Relaxed structures: In3GaP2As2

One point defect at a time was put into In3GaP2As2: In-on-Ga antisite; As vacancy (next to 1 Ga and 3 In); P interstitial. The perfect cell has 32 atoms. Its lattice was held, and the atoms relaxed.

In3GaP2As2 (Pm), relaxed in PBEsol (VASP):
{"group": "Pm", "cell": {"a": 7.195, "b": 4.149, "c": 7.219, "beta": 109.42}, "sites": [["As", "1a", 0.4999, 0, 0.4981], ["As", "1b", 0.9942, 0.5, 0.4827], ["Ga", "1b", 0.8719, 0.5, 0.1174], ["In", "1a", 0.372, 0, 0.1171], ["In", "1a", 0.8793, 0, 0.6346], ["In", "1b", 0.3765, 0.5, 0.6339], ["P", "1a", 0.9902, 0, 0.0104], ["P", "1b", 0.516, 0.5, 0.0059]]}

A neutral In-on-Ga antisite in In3GaP2As2 (Pm), 32-atom cell, relaxed in PBEsol (VASP):
32
Lattice="4.7955 0 6.8077 -7.1949 8.298 0.0012 -7.1949 -8.298 0.0012" pbc="T T T"
P -3.478 -2.1 0.039
P -10.673 -2.049 0.04
P -7.209 -0.112 0.019
P -10.815 2.075 0.02
P -3.497 2.075 0.042
P -7.209 4.261 0.019
P -7.32 -4.15 0.093
P -0.125 0.001 0.092
Ga -8.409 -6.224 0.809
In -4.838 -4.133 0.805
Ga -8.389 -2.084 0.794
In -12.033 -0.016 0.806
In -4.756 -0.026 0.798
In -8.38 2.075 0.797
In -4.756 4.175 0.798
Ga -8.389 6.233 0.794
As -1.193 -2.103 3.27
As -8.388 -2.046 3.271
As -1.202 2.075 3.289
As -4.805 -4.145 3.397
As -4.79 0.004 3.391
As 2.389 -0.004 3.395
As -8.419 2.075 3.413
As -4.79 4.145 3.391
In -6.008 -2.065 4.316
In 1.187 -2.084 4.315
In -2.373 -0.026 4.281
In -6.007 2.075 4.315
In 1.186 2.075 4.317
In -2.373 4.175 4.281
In -2.416 -4.128 4.353
In -9.611 -0.021 4.354

A neutral As vacancy (next to 1 Ga and 3 In) in In3GaP2As2 (Pm), 32-atom cell, spin-polarized, relaxed in PBEsol (VASP):
31
Lattice="4.7955 0 6.8077 -7.1949 8.298 0.0012 -7.1949 -8.298 0.0012" pbc="T T T"
P -7.318 -4.132 0.029
P -3.518 -2.108 0.039
P -10.713 -2.041 0.04
P -0.124 -0.017 0.028
P -7.243 0.009 0.148
P -10.666 2.075 0.06
P -7.243 4.14 0.148
Ga -8.463 -6.224 0.196
In -4.812 -4.182 0.836
Ga -8.438 -2.043 0.819
In -12.007 0.033 0.837
Ga -8.438 6.192 0.819
In -4.756 -0.024 0.894
Ga -8.369 2.075 0.856
In -4.756 4.173 0.894
As -8.368 -2.081 3.315
As -1.173 -2.068 3.314
As -8.371 2.075 3.34
As -5.017 -4.305 3.438
As 2.178 0.156 3.437
As -4.525 0.06 3.483
As -4.525 4.089 3.483
In -2.521 -4.154 4.242
In -9.716 0.005 4.243
In -5.909 -2.007 4.285
In -5.936 2.075 4.321
In 0.449 2.075 4.255
In -5.909 6.156 4.285
In -2.038 0.223 4.394
In -2.038 3.926 4.394
P 1.197 2.075 6.767

A neutral P interstitial in In3GaP2As2 (Pm), 32-atom cell, spin-polarized, relaxed in PBEsol (VASP):
33
Lattice="4.7955 0 6.8077 -7.1949 8.298 0.0012 -7.1949 -8.298 0.0012" pbc="T T T"
P -10.77 -1.963 0.023
P -3.402 -1.99 0.02
P -10.598 2.117 0.021
P -3.575 2.089 0.021
P -7.241 4.212 0.006
P -0.104 -0.047 0.055
P -7.299 0.173 0.055
Ga -8.319 2.188 0.721
Ga -8.318 6.236 0.722
In -4.589 -4.085 0.833
Ga -8.551 -1.734 0.844
In -4.838 0.003 0.788
In -12.032 0.123 0.789
Ga -1.357 1.859 0.843
In -4.787 4.212 0.792
As -1.169 -1.985 3.189
As -8.364 2.111 3.19
As -8.431 -1.973 3.294
As -1.237 2.099 3.292
As -4.795 -8.244 3.375
As -4.839 -4.085 3.421
As -4.796 0.074 3.375
As -4.808 4.213 3.375
In -2.357 -4.086 4.14
In -6.028 -1.969 4.292
In 1.18 -2.018 4.303
In -2.405 0.02 4.324
In -9.6 0.107 4.326
In -6.015 2.146 4.304
In 1.166 2.096 4.291
In -2.401 4.212 4.262
P -2.102 -5.171 6.614
P -2.101 -3.003 6.615
